Crystal record: CoPtCu5 (Cm)

The starting structure is that of Cu (Fm-3m), with 1/7 of the Cu replaced by Co and 1/7 of the Cu replaced by Pt in one ordered arrangement.

How was it computed?
PBEsol: plane-wave DFT, gave the structure
PET-OMat-S: machine-learned potential, relaxed for itself

Computing times, on virtual CPUs of a shared Intel Xeon (Granite Rapids) server
Method | k-points | One run
PBEsol | 14×14×6 | 2.7 min on 16 CPUs
PET-OMat-S | n/a | under 1 s on 1 CPU
One run is the wall time to compute the 7-atom cell from scratch, at fixed geometry with those k-points, plus any analysis of its bands, orbitals and charges, which differs between methods.

Bulk CoPtCu5 was computed with parallel spins. At its relaxed geometry under PBEsol, one antiparallel start ends about 130 meV per magnetic atom higher, and no other order was tried.

What does the calculation predict?
Property | Method and value
Formation energy (eV/atom) | PBEsol gives 0.033, PET-OMat-S gives 0.019
Spin moment per atom (μB) | PBEsol gives 0.24
Volume per atom (Å³) | PBEsol gives 11.85, PET-OMat-S gives 12.35
Bulk modulus (GPa) | PET-OMat-S gives 160

It has no band gap in PBEsol, and the states at the Fermi level are mainly Co d and Cu d. r2SCAN+rVV10 in a DFT program has no result, as it didn't converge within the allowed steps.

What is known of its stability?
At 0 K, PET-OMat-S finds no imaginary vibration in a supercell of 28 atoms. In PBEsol it is unstable against its elements.

Where are the atoms?
data_CoPtCu5
_symmetry_space_group_name_H-M 'Cm'
_symmetry_Int_Tables_number 8
_cell_length_a 10.948
_cell_length_b 2.611
_cell_length_c 6.227
_cell_angle_alpha 90
_cell_angle_beta 111.2
_cell_angle_gamma 90
loop_
_atom_site_label
_atom_site_fract_x
_atom_site_fract_y
_atom_site_fract_z
Co1 0.4281 0 0.2851
Cu1 0.9984 0 0.0077
Cu2 0.29 0 0.8628
Cu3 0.8514 0 0.5664
Cu4 0.1434 0 0.4187
Cu5 0.7183 0 0.1475
Pt1 0.5704 0 0.7118